BaSrFeTaO6 (F-43m)

BaSrFeTaO6 was built from Ba2FeTaO6 (Fm-3m) by replacing 50% of the Ba by Sr in an ordered pattern.

Method
We optimised the atoms and lattice with plane-wave HSE06 in our DFT code, keeping the symmetry. For comparison we relaxed it with r2SCAN (our DFT code).

Computing times, on virtual CPUs of a shared AMD EPYC server
Method | k-points | One run
HSE06 (our DFT code) | 7×7×7 | 52 s on 8 CPUs
HSE06 (VASP) | 3×3×3 | not given
r2SCAN (our DFT code) | 7×7×7 | 82 s on 1 CPU
LAK (VASP) | 7×7×7 | not given
PBE0 (our DFT code) | 3×3×3 | 56 s on 1 CPU
HSE06+BSE (VASP) | 6×6×6 | not given
PBEsol+DMFT (w2dynamics) | 12×12×12 | not given
One run is the wall time to compute the 10-atom cell from scratch, at fixed geometry with those k-points, plus any analysis of its bands, orbitals and charges, which differs between methods. Semilocal runs correct the energies, forces and stresses of HSE06 (VASP) and PBE0 (our DFT code) for a coarse k-mesh, and a single run's time leaves them out. The time of a method with +BSE in its name includes its semilocal bands and screening, but not the run whose gap it borrows. DMFT's k-points and times are for primitive cells, which can have fewer atoms, and one run covers its bands and all the iterations of its loop.

Bulk BaSrFeTaO6 was computed with parallel spins. At its relaxed geometry under PBEsol, the lower of two antiparallel starts ends about 55 meV per magnetic atom lower, so the moment, gap and stability given are not the ground state's.

Properties
Band gap (eV): HSE06 gives 2.90, r2SCAN gives 1.14
Formation energy (eV/atom): HSE06 gives −2.797, r2SCAN gives −2.921
Spin moment per atom (μB): HSE06 gives 0.50, r2SCAN gives 0.50
Volume per atom (Å³): HSE06 gives 12.92, r2SCAN gives 12.99

In HSE06 the conduction edge is mainly Fe d. In VASP, HSE06 gives a band gap of 2.66 eV. All-electron LDA in the program FLEUR disagrees on the band gap, giving 0.00 eV. PBEsol in our DFT code disagrees on the band gap, giving 0.00 eV. Dynamical mean-field theory (PBEsol+DMFT in w2dynamics; U = 7.2 eV and J = 0.82 eV on Fe d; a static U of 8 eV on O p) describes the paramagnet at 600 K. Such results depend on U and J, and a gap is typically 0.6 eV off. The paramagnet is an insulator, whose states are 42% Fe d just below the gap and 15% just above. It has a gap of about 3.3 eV and unscreened d moments of up to 4.7 μB. Excitons were added by the Bethe-Salpeter equation (HSE06+BSE, in VASP), on r2SCAN bands moved rigidly to the gap of HSE06. In tests, such excitons' binding energies lay 10 to 90% above those of published calculations. The ions are held still. In a polar crystal their screening weakens the real binding, at times severalfold if it is well under 1 eV. In a magnet the binding energy is rough, and excitons that flip a spin are left out. The equation's k-mesh and limited bands can put its refractive index 5% off, or 10% near the absorption edge. HSE06's gap is often 1 to 3 eV too narrow in a wide-gap crystal, and about 1 eV in a thin film, which puts the excitons too low by as much, and an index up to 15% too high. In HSE06+BSE, the lowest direct exciton's binding energy is 0.50 eV and the mean refractive index at 589 nm is 2.23. The binding energy counts from the smallest direct gap, and that exciton is dark or weak.

Stability
At 0 K, HSE06 finds no imaginary vibration at the zone centre, though PBEsol in our DFT code finds it unstable in this magnetic order. Its HSE06 energy of mixing from Ba2FeTaO6 and Sr2FeTaO6 in the Fm-3m structure is +5 meV/atom.

Structure
The crystal is cubic (F-43m). Its primitive cell in extended XYZ format, in Å:
10
Lattice="0 4.012 4.012 4.012 0 4.012 4.012 4.012 0" pbc="T T T"
O 2.029 4.012 4.012
O 5.995 4.012 4.012
O 4.012 2.029 4.012
O 4.012 5.995 4.012
O 4.012 4.012 2.029
O 4.012 4.012 5.995
Fe 0 0 0
Sr 2.006 2.006 2.006
Ba 6.018 6.018 6.018
Ta 4.012 4.012 4.012